Relaxed structures: TiVO4

One point defect at a time was put into strained TiVO4: Ti vacancy; Ti-on-V antisite. The perfect cell has 24 atoms. Its lattice was held, and the atoms relaxed.

TiVO4 (Cmmm), under +1% of biaxial strain in the (001) plane ({001} on the underlying tetragonal axes), spin-polarized, relaxed in PBE (VASP):
{"group": "Cmmm", "cell": {"a": 6.583, "b": 6.644, "c": 2.889}, "sites": [["O", "4g", 0.1978, 0, 0], ["O", "4j", 0, 0.3081, 0.5], ["Ti", "2d", 0, 0, 0.5], ["V", "2b", 0, 0.5, 0]]}

A neutral Ti vacancy in TiVO4 (Cmmm), under +1% of biaxial strain in the (001) plane ({001} on the underlying tetragonal axes), 24-atom cell, spin-polarized, relaxed in PBE (VASP):
{"group": "Immm", "cell": {"a": 6.583, "b": 6.644, "c": 11.557}, "sites": [["O", "4g", 0, 0.3135, 0], ["O", "4h", 0, 0.3184, 0.5], ["O", "8l", 0, 0.3077, 0.2585], ["O", "8m", 0.1984, 0, 0.1229], ["O", "8m", 0.2282, 0, 0.3588], ["Ti", "2a", 0, 0, 0], ["Ti", "4i", 0, 0, 0.2631], ["V", "4j", 0, 0.5, 0.1248], ["V", "4j", 0, 0.5, 0.3813]]}

A neutral Ti-on-V antisite in TiVO4 (Cmmm), under +1% of biaxial strain in the (001) plane ({001} on the underlying tetragonal axes), 24-atom cell, spin-polarized, relaxed in PBE (VASP):
{"group": "Immm", "cell": {"a": 6.583, "b": 6.644, "c": 11.557}, "sites": [["O", "4e", 0.1953, 0, 0], ["O", "4f", 0.1982, 0, 0.5], ["O", "8l", 0, 0.3066, 0.126], ["O", "8l", 0, 0.3067, 0.3717], ["O", "8m", 0.1985, 0, 0.2498], ["Ti", "2b", 0, 0.5, 0.5], ["Ti", "4i", 0, 0, 0.1255], ["Ti", "4i", 0, 0, 0.3749], ["V", "2d", 0, 0.5, 0], ["V", "4j", 0, 0.5, 0.2458]]}
